Dy4Mn2Ga5 (P2/m)

The starting structure is that of Zr4Co2In5 (P2/m), with Zr replaced by Dy, Co replaced by Mn, and In replaced by Ga.

VASP relaxed the atoms and the lattice in PBE, with PBE PAW potentials (Mn_pv, Ga_d, Dy_3), a 520 eV cutoff, Gaussian smearing of 0.1 eV and 4×6×4 k-points along the computed cell's own vectors. The spins are collinear and spin–orbit coupling is left out, so no moment has an orbital part. An atom's moment is the part within a sphere round it, so the atoms' moments needn't add up to the cell's. In a test, a search of spin orders like the one below ended with antiparallel spins for three in four known antiferromagnets, and with parallel ones for seven in eight ferromagnets.

Computing times, on virtual CPUs of a shared server
Method | k-points | Work | Runs | Total CPU time
PBE (VASP) | 4×6×4 | 1 cell of 11 atoms, relaxed | 9 | 13 h
A total includes any relaxation, mostly from another method's geometry, and further runs for band edges, spin states, other properties or references, whose cells and meshes can differ.

The atoms moved far, or the cell changed much in shape, as it relaxed. So its bonds may not be those of the starting structure. The 4f electrons of Dy are frozen in the core, as in Dy³⁺, so no computed moment includes theirs. By Hund's rules the free ion has 10 μB, from spin and orbit together, and a crystal's field can lower that. The PBE formation energy is against the pure elements, each relaxed by the same method, and has no fitted corrections. In a test on known compounds, such values lay typically 0.05 eV per atom from measured enthalpies, and over 0.18 in one case of ten. It doesn't show whether the crystal is stable against other compounds.

The crystal is monoclinic, P2/m (No. 10), with a = 6.995 Å, b = 4.117 Å, c = 8.014 Å, β = 91.7°. These and the sites are of the conventional cell, and the computed one has 11 atoms.

Element | Site | Position | Spin moment in PBE, without the 4f electrons of Dy (μB)
Mn | 2m | 0.0487, 0, 0.3876 | 0.00
Ga | 2m | 0.3998, 0, 0.3658 | 0.00
Ga | 2m | 0.8697, 0, 0.1215 | 0.00
Ga | 1d | 1/2, 0, 0 | 0.00
Dy | 2n | 0.2557, 1/2, 0.6223 | 0.00
Dy | 2n | 0.2066, 1/2, 0.1538 | 0.00

Net spin moment of the 11-atom cell, without the 4f electrons of Dy: PBE gives 0.00 μB
Formation energy: PBE gives −0.350 eV/atom
Volume: PBE gives 20.97 Å³ per atom

In PBE the state given has no atom with a moment of 0.1 μB or more, and no gap or one of under 0.1 eV. Its spins started with sizes of 4 μB on Mn. The crystal was first relaxed from a start with parallel spins, and two other patterns of signs were then tried at that geometry. The first state is the one given. The nearest other had no atom with a moment of 0.1 μB or more, with a net moment of 0.00 μB for this cell, and lay within 1 meV per atom of Mn of it, above or below. So small a difference leaves the true order open. The relaxation kept the symmetry of the atoms and their starting spins. Any distortions of under 0.02 Å were then averaged out.